Relaxed structures: Hg3Sb2Br2

In Hg3Sb2Br2, a fraction x of the Br atoms was replaced by Cl. Every composition used one cell of 7 atoms with 2 of these sites, and the atoms and the lattice relaxed.

Hg3Sb2Br2 (P-1), relaxed in r2SCAN+D3(BJ) (VASP):
{"group": "P-1", "cell": {"a": 4.693, "b": 6.428, "c": 8.721, "alpha": 78.21, "beta": 78.01, "gamma": 70.47}, "sites": [["Br", "2i", 0.1315, 0.1932, 0.6189], ["Hg", "1a", 0, 0, 0], ["Hg", "2i", 0.2101, 0.245, 0.315], ["Sb", "2i", 0.2773, 0.3176, 0.9984]]}

Hg3Sb2Br2 (P-1), relaxed in HSE06+D3(BJ) (our DFT code):
{"group": "P-1", "cell": {"a": 4.521, "b": 6.387, "c": 8.627, "alpha": 78.49, "beta": 76.51, "gamma": 70.71}, "sites": [["Br", "2i", 0.13, 0.2017, 0.6192], ["Hg", "1a", 0, 0, 0], ["Hg", "2i", 0.2101, 0.2524, 0.3147], ["Sb", "2i", 0.2867, 0.3193, 0.9952]]}

Hg3Sb2Br2 (P-1), relaxed in LDA (CP2K):
{"group": "P-1", "cell": {"a": 4.567, "b": 6.311, "c": 8.577, "alpha": 77.61, "beta": 78.12, "gamma": 69.9}, "sites": [["Br", "2i", 0.1265, 0.1846, 0.6235], ["Hg", "1a", 0, 0, 0], ["Hg", "2i", 0.2262, 0.2283, 0.3152], ["Sb", "2i", 0.2903, 0.3189, 0.994]]}

Hg3Sb2BrCl (P1), relaxed in HSE06+D3(BJ) (our DFT code):
7
Lattice="4.4862 0.0787 0.5833 1.9982 6.0697 0.1288 1.5668 1.1604 8.3651" pbc="T T T"
Sb 4.796 4.181 0.598
Hg 1.825 1.907 2.824
Br 5.848 5.399 3.81
Cl 1.503 2.041 5.203
Hg 6.24 5.308 6.308
Hg 1.801 1.15 8.297
Sb 3.708 3.1 8.556

Hg3Sb2BrCl (P1), relaxed in LDA (CP2K):
7
Lattice="4.5267 0.0874 0.5668 2.0312 5.9844 0.1078 1.5695 1.1266 8.2563" pbc="T T T"
Sb 4.884 4.09 0.608
Hg 1.799 1.764 2.81
Br 5.982 5.505 3.694
Cl 5.894 2.183 5.736
Hg 6.266 5.205 6.211
Hg 3.888 7.057 8.221
Sb 3.797 2.989 8.443

Hg3Sb2Cl2 (P-1), relaxed in r2SCAN+D3(BJ) (VASP):
{"group": "P-1", "cell": {"a": 4.714, "b": 6.378, "c": 8.497, "alpha": 77.6, "beta": 76.1, "gamma": 69.98}, "sites": [["Cl", "2i", 0.1324, 0.1891, 0.6154], ["Hg", "1a", 0, 0, 0], ["Hg", "2i", 0.2106, 0.2413, 0.3183], ["Sb", "2i", 0.2802, 0.3169, 0.993]]}

Hg3Sb2Cl2 (P-1), relaxed in HSE06+D3(BJ) (our DFT code):
{"group": "P-1", "cell": {"a": 4.561, "b": 6.347, "c": 8.437, "alpha": 78.02, "beta": 74.86, "gamma": 70.31}, "sites": [["Cl", "2i", 0.1313, 0.2008, 0.6153], ["Hg", "1a", 0, 0, 0], ["Hg", "2i", 0.2066, 0.2516, 0.3192], ["Sb", "2i", 0.2874, 0.3183, 0.9921]]}

Hg3Sb2Cl2 (P-1), relaxed in LDA (CP2K):
{"group": "P-1", "cell": {"a": 4.58, "b": 6.294, "c": 8.368, "alpha": 76.6, "beta": 77.23, "gamma": 69.74}, "sites": [["Cl", "2i", 0.1365, 0.1685, 0.6197], ["Hg", "1a", 0, 0, 0], ["Hg", "2i", 0.2298, 0.2185, 0.3197], ["Sb", "2i", 0.2909, 0.3187, 0.9906]]}
